Relaxed structures: CuGaO2

In CuGaO2, every Ga atom was replaced by Al, Sc or In. Each began in the structure of CuGaO2, and the atoms and the lattice relaxed within its symmetry.

CuScO2 (P4/mmm), unstable to distortion according to a learned potential, relaxed in PBE+D3(BJ) (VASP):
{"group": "P4/mmm", "cell": {"a": 3.841, "c": 2.824}, "sites": [["Cu", "1d", 0.5, 0.5, 0.5], ["O", "2e", 0, 0.5, 0.5], ["Sc", "1a", 0, 0, 0]]}

CuInO2 (P4mm), unstable to distortion according to a learned potential, relaxed in PBE+D3(BJ) (VASP):
{"group": "P4mm", "cell": {"a": 3.959, "c": 3.099}, "sites": [["Cu", "1b", 0.5, 0.5, 0.8595], ["In", "1a", 0, 0, 0.3144], ["O", "2c", 0, 0.5, 0.913]]}

CuAlO2 (P4mm), held on the lattice of CuGaO2, relaxed in PBE+D3(BJ) (VASP):
{"group": "P4mm", "cell": {"a": 3.935, "c": 3.183}, "sites": [["Al", "1a", 0, 0, 0.034], ["Cu", "1b", 0.5, 0.5, 0.9411], ["O", "2c", 0, 0.5, 0.0124]]}
